Relaxed structures: PdS2

Sheets with different numbers of (001) layers were taken from layered PdS2, stacked as in the bulk. Each sheet stands free in vacuum, and its atoms and in-plane lattice relaxed.

A sheet of PdS2 (Pbca), 4 layers, relaxed in rev-vdW-DF2 (Quantum ESPRESSO):
24
Lattice="5.5825 0 0 0 5.4938 0 0 0 25.2938" pbc="T T F"
S 2.178 0.576 6.385
S 4.969 2.171 6.385
Pd 0.012 0.014 7.067
Pd 2.803 2.733 7.067
S 0.623 3.32 7.664
S 3.414 4.92 7.664
S 0.608 0.574 10.127
S 3.4 2.173 10.127
Pd 5.576 2.749 10.76
Pd 2.785 5.492 10.76
S 2.168 3.321 11.405
S 4.959 4.919 11.405
S 2.168 0.575 13.889
S 4.959 2.172 13.889
Pd 5.576 0.002 14.534
Pd 2.785 2.745 14.534
S 0.608 3.321 15.167
S 3.4 4.92 15.167
S 0.623 0.573 17.63
S 3.414 2.173 17.63
Pd 0.012 2.761 18.227
Pd 2.803 5.48 18.227
S 2.178 3.323 18.909
S 4.969 4.918 18.909
